Crystal record: Pd8CuAu (Cmmm)

Pd8CuAu was built from Pd4Cu (I4/mmm) by replacing 50% of the Cu by Au in an ordered pattern.

The geometry is from r2SCAN (our DFT code, 500 eV cutoff) under symmetry constraints. Values from the hybrid HSE06 (our DFT code), PBEsol (our DFT code) and the machine-learned potential PET-OMAD-S follow a separate relaxation.

Computing times, on virtual CPUs of a shared AMD EPYC server
Method | k-points | One run
r2SCAN (our DFT code) | 8×8×8 | 2.3 min on 1 CPU
PBEsol (our DFT code) | 8×8×8 | 1.7 min on 1 CPU
MS2 (VASP) | 8×8×8 | not given
HSE06 (our DFT code) | 8×8×8 | 58 s on 16 CPUs
PET-OMAD-S | n/a | under 1 s on 1 CPU
One run is the wall time to compute the 10-atom cell from scratch, at fixed geometry with those k-points, plus any analysis of its bands, orbitals and charges, which differs between methods.

HSE06 tends to make a metal's bands too wide and its moments too large, so a GGA is often nearer to measurement. The density of states is a broadened average over interpolated bands, and can be 20% or more from the value at the Fermi level itself.

The crystal is orthorhombic (Cmmm). Its primitive cell in POSCAR format:
Pd8CuAu
1.0
2.7399 2.7399 0
2.7337 -2.7337 0
-1.3699 -1.3699 -9.9267
Au Cu Pd
1 1 8
Direct
0 0 0
0.5 0.5 0
0.8005 0 0.6011
0.3002 0.5 0.6003
0.6998 0.5 0.3997
0.1995 0 0.3989
0.599 0 0.198
0.099 0.5 0.198
0.901 0.5 0.802
0.401 0 0.802

At 0 K, r2SCAN finds no imaginary vibration at the zone centre.

Property | r2SCAN | HSE06 | PBEsol | PET-OMAD-S
Formation energy (eV/atom) | −0.040 | −0.072 | −0.030 | −0.035
Volume per atom (Å³) | 14.87 | 14.95 | 14.51 | 14.48
Bulk modulus (GPa) | n/a | n/a | 197 | 191
Density of states within 0.4 eV of E_F (states/eV per atom) | 1.35 | 0.85 | 1.41 | n/a
Shear modulus (GPa) | n/a | n/a | 50 | 45
Debye temperature from elasticity (K) | n/a | n/a | 275 | 259

It has no band gap in r2SCAN, and the states at the Fermi level are mainly Pd d. It has none in HSE06 either.